In3Ga5P6As2 (R3m)

The starting structure is that of GaP (F-43m), with 1/4 of the P replaced by As and 3/8 of the Ga replaced by In in one ordered arrangement.

VASP relaxed the cell in PBEsol, with PBE PAW potentials (P, Ga_d, As, In_d), a 520 eV cutoff, Gaussian smearing of 0.1 eV. That geometry also served for the hybrid HSE06 (VASP). A copy was also relaxed with the machine-learned potential PET-OMAD-S.

Computing times, on virtual CPUs of a shared Intel Xeon server
Method | k-points | One run
PBEsol (VASP) | 7×7×7 | 2.7 min on 12 CPUs
r2SCAN (VASP) | 7×7×7 | 4.7 min on 12 CPUs
TASK (VASP) | 7×7×7 | 24 min on 8 CPUs
HSE06 (VASP) | 4×4×4 | 91 min on 16 CPUs
PET-OMAD-S | n/a | under 1 s on 1 CPU
One run is the wall time to compute the 16-atom cell from scratch, at fixed geometry with those k-points, plus any analysis of its bands, orbitals and charges, which differs between methods.

The formation energy's elemental references include orthorhombic P.

The crystal is trigonal (R3m). Its primitive cell in POSCAR format:
In3Ga5P6As2
1.0
1.9978 3.4603 0
-1.9978 3.4603 0
0 -2.3069 26.2582
P Ga As In
6 5 2 3
Direct
0.0327 0.0327 0.098
0.4104 0.4104 0.2311
0.1577 0.1577 0.4731
0.5302 0.5302 0.5907
0.9028 0.9028 0.7084
0.6552 0.6552 0.9655
0.7529 0.7529 0.2587
0.1278 0.1278 0.3834
0.5003 0.5003 0.5008
0.8728 0.8728 0.6184
0.2453 0.2453 0.7358
0.784 0.784 0.3521
0.2762 0.2762 0.8286
0.0006 0.0006 0.0017
0.3781 0.3781 0.1342
0.6232 0.6232 0.8695

At 0 K, PET-OMAD-S finds no imaginary vibration in a supercell of 64 atoms.

Method | Band gap (eV) | Formation energy (eV/atom) | Volume per atom (Å³) | Bulk modulus (GPa)
PBEsol | 0.23 | −0.272 | 22.69 | n/a
HSE06 | 1.10 | n/a | n/a | n/a
PET-OMAD-S | n/a | −0.275 | 22.72 | 68

The PBEsol gap is so narrow that the bands may be crossed or inverted.